Relaxed structures: IrRhCuSi

In IrRhCuSi, one Cu atom in 8 was replaced by Li, Mn or Pd. All runs used one cell of 32 atoms, in which the atoms and the lattice relaxed.

IrRhCuSi (F-43m), relaxed in PBEsol:
{"group": "F-43m", "cell": {"a": 5.846}, "sites": [["Cu", "4d", 0.25, 0.25, 0.75], ["Ir", "4b", 0, 0, 0.5], ["Rh", "4a", 0, 0, 0], ["Si", "4c", 0.25, 0.25, 0.25]]}

IrRhCuSi (F-43m), relaxed in HSE06:
{"group": "F-43m", "cell": {"a": 5.848}, "sites": [["Cu", "4d", 0.25, 0.25, 0.75], ["Ir", "4b", 0, 0, 0.5], ["Rh", "4a", 0, 0, 0], ["Si", "4c", 0.25, 0.25, 0.25]]}

IrRhCuSi (F-43m), relaxed in HSEsol:
{"group": "F-43m", "cell": {"a": 5.807}, "sites": [["Cu", "4d", 0.25, 0.25, 0.75], ["Ir", "4b", 0, 0, 0.5], ["Rh", "4a", 0, 0, 0], ["Si", "4c", 0.25, 0.25, 0.25]]}

Li substituting for Cu in IrRhCuSi (F-43m), 1 in 8, relaxed in r2SCAN:
{"group": "F-43m", "cell": {"a": 11.696}, "sites": [["Cu", "4c", 0.25, 0.25, 0.25], ["Cu", "24f", 0, 0, 0.2502], ["Ir", "16e", 0.1245, 0.1245, 0.3755], ["Ir", "16e", 0.125, 0.125, 0.875], ["Li", "4d", 0.25, 0.25, 0.75], ["Rh", "16e", 0.1251, 0.1251, 0.1251], ["Rh", "16e", 0.1263, 0.1263, 0.6263], ["Si", "4a", 0, 0, 0], ["Si", "4b", 0, 0, 0.5], ["Si", "24g", 0.0019, 0.25, 0.75]]}

Li substituting for Cu in IrRhCuSi (F-43m), 1 in 8, relaxed in PBEsol:
{"group": "F-43m", "cell": {"a": 11.668}, "sites": [["Cu", "4c", 0.25, 0.25, 0.25], ["Cu", "24f", 0, 0, 0.2502], ["Ir", "16e", 0.1246, 0.1246, 0.3754], ["Ir", "16e", 0.1249, 0.1249, 0.8751], ["Li", "4d", 0.25, 0.25, 0.75], ["Rh", "16e", 0.1252, 0.1252, 0.1252], ["Rh", "16e", 0.1262, 0.1262, 0.6262], ["Si", "4a", 0, 0, 0], ["Si", "4b", 0, 0, 0.5], ["Si", "24g", 0.0019, 0.25, 0.75]]}

Li substituting for Cu in IrRhCuSi (F-43m), 1 in 8, relaxed in HSE06:
{"group": "F-43m", "cell": {"a": 11.67}, "sites": [["Cu", "4c", 0.25, 0.25, 0.25], ["Cu", "24f", 0, 0, 0.2501], ["Ir", "16e", 0.1244, 0.1244, 0.3756], ["Ir", "16e", 0.1256, 0.1256, 0.8744], ["Li", "4d", 0.25, 0.25, 0.75], ["Rh", "16e", 0.1248, 0.1248, 0.1248], ["Rh", "16e", 0.1267, 0.1267, 0.6267], ["Si", "4a", 0, 0, 0], ["Si", "4b", 0, 0, 0.5], ["Si", "24g", 0.0018, 0.25, 0.75]]}

Li substituting for Cu in IrRhCuSi (F-43m), 1 in 8, relaxed in HSEsol:
{"group": "F-43m", "cell": {"a": 11.59}, "sites": [["Cu", "4c", 0.25, 0.25, 0.25], ["Cu", "24f", 0, 0, 0.2501], ["Ir", "16e", 0.1245, 0.1245, 0.3755], ["Ir", "16e", 0.1255, 0.1255, 0.8745], ["Li", "4d", 0.25, 0.25, 0.75], ["Rh", "16e", 0.1249, 0.1249, 0.1249], ["Rh", "16e", 0.1265, 0.1265, 0.6265], ["Si", "4a", 0, 0, 0], ["Si", "4b", 0, 0, 0.5], ["Si", "24g", 0.0017, 0.25, 0.75]]}

Mn substituting for Cu in IrRhCuSi (F-43m), 1 in 8, spin-polarized, relaxed in r2SCAN:
{"group": "F-43m", "cell": {"a": 11.744}, "sites": [["Cu", "4c", 0.25, 0.25, 0.25], ["Cu", "24f", 0, 0, 0.2499], ["Ir", "16e", 0.1249, 0.1249, 0.8751], ["Ir", "16e", 0.1249, 0.1249, 0.3751], ["Mn", "4d", 0.25, 0.25, 0.75], ["Rh", "16e", 0.1244, 0.1244, 0.6244], ["Rh", "16e", 0.1247, 0.1247, 0.1247], ["Si", "4a", 0, 0, 0], ["Si", "4b", 0, 0, 0.5], ["Si", "24g", 0.0012, 0.25, 0.25]]}

Mn substituting for Cu in IrRhCuSi (F-43m), 1 in 8, spin-polarized, relaxed in PBEsol:
{"group": "F-43m", "cell": {"a": 11.71}, "sites": [["Cu", "4c", 0.25, 0.25, 0.25], ["Cu", "24f", 0, 0, 0.2498], ["Ir", "16e", 0.1248, 0.1248, 0.3752], ["Ir", "16e", 0.1258, 0.1258, 0.8742], ["Mn", "4d", 0.25, 0.25, 0.75], ["Rh", "16e", 0.1243, 0.1243, 0.1243], ["Rh", "16e", 0.1249, 0.1249, 0.6249], ["Si", "4a", 0, 0, 0], ["Si", "4b", 0, 0, 0.5], ["Si", "24g", 0.0013, 0.25, 0.25]]}

Mn substituting for Cu in IrRhCuSi (F-43m), 1 in 8, spin-polarized, relaxed in HSE06:
{"group": "F-43m", "cell": {"a": 11.725}, "sites": [["Cu", "4c", 0.25, 0.25, 0.25], ["Cu", "24f", 0, 0, 0.2499], ["Ir", "16e", 0.1245, 0.1245, 0.8755], ["Ir", "16e", 0.1248, 0.1248, 0.3752], ["Mn", "4d", 0.25, 0.25, 0.75], ["Rh", "16e", 0.1244, 0.1244, 0.6244], ["Rh", "16e", 0.1249, 0.1249, 0.1249], ["Si", "4a", 0, 0, 0], ["Si", "4b", 0, 0, 0.5], ["Si", "24g", 0.0015, 0.25, 0.25]]}

Mn substituting for Cu in IrRhCuSi (F-43m), 1 in 8, spin-polarized, relaxed in HSEsol:
{"group": "F-43m", "cell": {"a": 11.643}, "sites": [["Cu", "4c", 0.25, 0.25, 0.25], ["Cu", "24f", 0, 0, 0.25], ["Ir", "16e", 0.1245, 0.1245, 0.8755], ["Ir", "16e", 0.1249, 0.1249, 0.3751], ["Mn", "4d", 0.25, 0.25, 0.75], ["Rh", "16e", 0.1244, 0.1244, 0.6244], ["Rh", "16e", 0.1249, 0.1249, 0.1249], ["Si", "4a", 0, 0, 0], ["Si", "4b", 0, 0, 0.5], ["Si", "24g", 0.0015, 0.25, 0.25]]}

Pd substituting for Cu in IrRhCuSi (F-43m), 1 in 8, relaxed in r2SCAN:
{"group": "F-43m", "cell": {"a": 11.767}, "sites": [["Cu", "4c", 0.25, 0.25, 0.25], ["Cu", "24f", 0, 0, 0.25], ["Ir", "16e", 0.1224, 0.1224, 0.8776], ["Ir", "16e", 0.1263, 0.1263, 0.3737], ["Pd", "4d", 0.25, 0.25, 0.75], ["Rh", "16e", 0.1213, 0.1213, 0.6213], ["Rh", "16e", 0.1258, 0.1258, 0.1258], ["Si", "4a", 0, 0, 0], ["Si", "4b", 0, 0, 0.5], ["Si", "24g", 0.0002, 0.25, 0.25]]}

Pd substituting for Cu in IrRhCuSi (F-43m), 1 in 8, relaxed in PBEsol:
{"group": "F-43m", "cell": {"a": 11.737}, "sites": [["Cu", "4c", 0.25, 0.25, 0.25], ["Cu", "24f", 0, 0, 0.25], ["Ir", "16e", 0.1225, 0.1225, 0.8775], ["Ir", "16e", 0.1263, 0.1263, 0.3737], ["Pd", "4d", 0.25, 0.25, 0.75], ["Rh", "16e", 0.1214, 0.1214, 0.6214], ["Rh", "16e", 0.1258, 0.1258, 0.1258], ["Si", "4a", 0, 0, 0], ["Si", "4b", 0, 0, 0.5], ["Si", "24g", 0, 0.25, 0.75]]}

Pd substituting for Cu in IrRhCuSi (F-43m), 1 in 8, relaxed in HSE06:
{"group": "F-43m", "cell": {"a": 11.741}, "sites": [["Cu", "4c", 0.25, 0.25, 0.25], ["Cu", "24f", 0, 0, 0.2499], ["Ir", "16e", 0.1229, 0.1229, 0.8771], ["Ir", "16e", 0.1261, 0.1261, 0.3739], ["Pd", "4d", 0.25, 0.25, 0.75], ["Rh", "16e", 0.1217, 0.1217, 0.6217], ["Rh", "16e", 0.1257, 0.1257, 0.1257], ["Si", "4a", 0, 0, 0], ["Si", "4b", 0, 0, 0.5], ["Si", "24g", 0.0006, 0.25, 0.25]]}

Pd substituting for Cu in IrRhCuSi (F-43m), 1 in 8, relaxed in HSEsol:
{"group": "F-43m", "cell": {"a": 11.66}, "sites": [["Cu", "4c", 0.25, 0.25, 0.25], ["Cu", "24f", 0, 0, 0.2499], ["Ir", "16e", 0.1229, 0.1229, 0.8771], ["Ir", "16e", 0.1261, 0.1261, 0.3739], ["Pd", "4d", 0.25, 0.25, 0.75], ["Rh", "16e", 0.1218, 0.1218, 0.6218], ["Rh", "16e", 0.1256, 0.1256, 0.1256], ["Si", "4a", 0, 0, 0], ["Si", "4b", 0, 0, 0.5], ["Si", "24g", 0.0005, 0.25, 0.25]]}
